Relaxed structures: GaAl3As4

In GaAl3As4, every As atom was replaced by N or Sb. Each began in the structure of GaAl3As4, and the atoms and the lattice relaxed within its symmetry.

GaAl3As4 (P-43m), relaxed in SCAN+rVV10 (VASP):
{"group": "P-43m", "cell": {"a": 5.661}, "sites": [["Al", "3d", 0, 0, 0.5], ["As", "4e", 0.2494, 0.2494, 0.7506], ["Ga", "1b", 0.5, 0.5, 0.5]]}

GaAl3As4 (P-43m), relaxed in WC (SIESTA):
{"group": "P-43m", "cell": {"a": 5.713}, "sites": [["Al", "3d", 0, 0, 0.5], ["As", "4e", 0.2495, 0.2495, 0.7505], ["Ga", "1b", 0.5, 0.5, 0.5]]}

GaAl3Sb4 (P-43m), relaxed in SCAN+rVV10 (VASP):
{"group": "P-43m", "cell": {"a": 6.148}, "sites": [["Al", "3d", 0, 0, 0.5], ["Ga", "1b", 0.5, 0.5, 0.5], ["Sb", "4e", 0.2507, 0.2507, 0.7493]]}

GaAl3Sb4 (P-43m), relaxed in WC (SIESTA):
{"group": "P-43m", "cell": {"a": 6.182}, "sites": [["Al", "3d", 0, 0, 0.5], ["Ga", "1b", 0.5, 0.5, 0.5], ["Sb", "4e", 0.2504, 0.2504, 0.7496]]}
